Relaxed structures: BaCaRuO4

In BaCaRuO4, a fraction x of the Ru atoms was replaced by Ti. Every composition used one cell of 14 atoms with 2 of these sites, and the atoms and the lattice relaxed.

BaCaRuO4 (I4mm), spin-polarized, relaxed in PBE:
{"group": "I4mm", "cell": {"a": 3.908, "c": 12.905}, "sites": [["Ba", "2a", 0, 0, 0.6509], ["Ca", "2a", 0, 0, 0.3565], ["O", "2a", 0, 0, 0.1678], ["O", "2a", 0, 0, 0.8425], ["O", "4b", 0, 0.5, 0.4918], ["Ru", "2a", 0, 0, 0.9989]]}

BaCaTiO4 (I4mm), relaxed in PBE:
{"group": "I4mm", "cell": {"a": 3.946, "c": 12.777}, "sites": [["Ba", "2a", 0, 0, 0.65], ["Ca", "2a", 0, 0, 0.363], ["O", "2a", 0, 0, 0.1592], ["O", "2a", 0, 0, 0.8462], ["O", "4b", 0, 0.5, 0.4926], ["Ti", "2a", 0, 0, 0.9965]]}
